Relaxed structures: CaCrF6

In CaCrF6, every F atom was replaced by H, Cl or Br. Each began in the structure of CaCrF6, and the atoms and the lattice relaxed within its symmetry.

CaCrF6 (R-3), spin-polarized, relaxed in BEEF-vdW (VASP):
{"group": "R-3", "cell": {"a": 5.378, "c": 14.503}, "sites": [["Ca", "3a", 0, 0, 0], ["Cr", "3b", 0, 0, 0.5], ["F", "18f", 0.0182, 0.2895, 0.5745]]}

CaCrF6 (R-3), spin-polarized, relaxed in HSE12s (our DFT code) (doubtful: it relaxed to a cell whose proportions differ from the given one's by over 8%):
{"group": "R-3", "cell": {"a": 5.693, "c": 14.042}, "sites": [["Ca", "3a", 0, 0, 0], ["Cr", "3b", 0, 0, 0.5], ["F", "18f", 0.0378, 0.5542, 0.241]]}

CaCrF6 (R-3), spin-polarized, relaxed in LDA (SIESTA):
{"group": "R-3", "cell": {"a": 4.906, "c": 14.017}, "sites": [["Ca", "3a", 0, 0, 0], ["Cr", "3b", 0, 0, 0.5], ["F", "18f", 0.0206, 0.3821, 0.0916]]}

CaCrH6 (R-3), spin-polarized, unstable to distortion according to a learned potential, relaxed in PBEsol (our DFT code) (doubtful: two programs disagree under PBEsol):
{"group": "R-3", "cell": {"a": 5.167, "c": 8.031}, "sites": [["Ca", "3a", 0, 0, 0], ["Cr", "3b", 0, 0, 0.5], ["H", "18f", 0.0193, 0.4302, 0.8934]]}

CaCrH6 (R-3), spin-polarized, unstable to distortion according to a learned potential, relaxed in r2SCAN+rVV10 (our DFT code):
{"group": "R-3", "cell": {"a": 5.22, "c": 8.462}, "sites": [["Ca", "3a", 0, 0, 0], ["Cr", "3b", 0, 0, 0.5], ["H", "18f", 0.0107, 0.4161, 0.8937]]}

CaCrH6 (R-3), spin-polarized, unstable to distortion according to a learned potential, relaxed in HSE06 (our DFT code):
{"group": "R-3", "cell": {"a": 5.264, "c": 8.626}, "sites": [["Ca", "3a", 0, 0, 0], ["Cr", "3b", 0, 0, 0.5], ["H", "18f", 0.0077, 0.4118, 0.891]]}

CaCrH6 (R-3), spin-polarized, unstable to distortion according to a learned potential, relaxed in LDA (SIESTA) (doubtful: it relaxed to a cell whose proportions differ from the given one's by over 8%):
{"group": "R-3", "cell": {"a": 5.113, "c": 7.676}, "sites": [["Ca", "3a", 0, 0, 0], ["Cr", "3b", 0, 0, 0.5], ["H", "18f", 0.0229, 0.4351, 0.8946]]}

CaCrCl6 (R-3), spin-polarized, relaxed in PBEsol (our DFT code) (doubtful: two programs disagree under PBEsol):
{"group": "R-3", "cell": {"a": 6.171, "c": 16.796}, "sites": [["Ca", "3a", 0, 0, 0], ["Cl", "18f", 0.0168, 0.6385, 0.0896], ["Cr", "3b", 0, 0, 0.5]]}

CaCrCl6 (R-3), spin-polarized, relaxed in r2SCAN+rVV10 (our DFT code):
{"group": "R-3", "cell": {"a": 6.198, "c": 16.806}, "sites": [["Ca", "3a", 0, 0, 0], ["Cl", "18f", 0.0121, 0.6356, 0.0891], ["Cr", "3b", 0, 0, 0.5]]}

CaCrCl6 (R-3), spin-polarized, relaxed in HSE06 (our DFT code):
{"group": "R-3", "cell": {"a": 6.354, "c": 17.13}, "sites": [["Ca", "3a", 0, 0, 0], ["Cl", "18f", 0.0132, 0.7119, 0.4238], ["Cr", "3b", 0, 0, 0.5]]}

CaCrCl6 (R-3), spin-polarized, relaxed in LDA (SIESTA):
{"group": "R-3", "cell": {"a": 6.009, "c": 16.36}, "sites": [["Ca", "3a", 0, 0, 0], ["Cl", "18f", 0.0034, 0.6225, 0.0889], ["Cr", "3b", 0, 0, 0.5]]}

CaCrBr6 (R-3), spin-polarized, relaxed in PBEsol (our DFT code) (doubtful: two programs disagree under PBEsol):
{"group": "R-3", "cell": {"a": 6.555, "c": 17.567}, "sites": [["Br", "18f", 0.0088, 0.3759, 0.0883], ["Ca", "3a", 0, 0, 0], ["Cr", "3b", 0, 0, 0.5]]}

CaCrBr6 (R-3), spin-polarized, relaxed in BEEF-vdW (VASP):
{"group": "R-3", "cell": {"a": 6.834, "c": 18.207}, "sites": [["Br", "18f", 0.0179, 0.6439, 0.0885], ["Ca", "3a", 0, 0, 0], ["Cr", "3b", 0, 0, 0.5]]}

CaCrBr6 (R-3), spin-polarized, relaxed in r2SCAN+rVV10 (our DFT code):
{"group": "R-3", "cell": {"a": 6.618, "c": 17.652}, "sites": [["Br", "18f", 0.0064, 0.3727, 0.0879], ["Ca", "3a", 0, 0, 0], ["Cr", "3b", 0, 0, 0.5]]}

CaCrBr6 (R-3), spin-polarized, relaxed in HSE06 (our DFT code):
{"group": "R-3", "cell": {"a": 6.776, "c": 17.62}, "sites": [["Br", "18f", 0.0136, 0.3757, 0.0875], ["Ca", "3a", 0, 0, 0], ["Cr", "3b", 0, 0, 0.5]]}

CaCrBr6 (R-3), spin-polarized, relaxed in HSE12s (our DFT code):
{"group": "R-3", "cell": {"a": 6.771, "c": 17.586}, "sites": [["Br", "18f", 0.0129, 0.3755, 0.0873], ["Ca", "3a", 0, 0, 0], ["Cr", "3b", 0, 0, 0.5]]}

CaCrBr6 (R-3), spin-polarized, relaxed in LDA (SIESTA):
{"group": "R-3", "cell": {"a": 6.42, "c": 17.194}, "sites": [["Br", "18f", 0.0004, 0.6236, 0.9121], ["Ca", "3a", 0, 0, 0], ["Cr", "3b", 0, 0, 0.5]]}
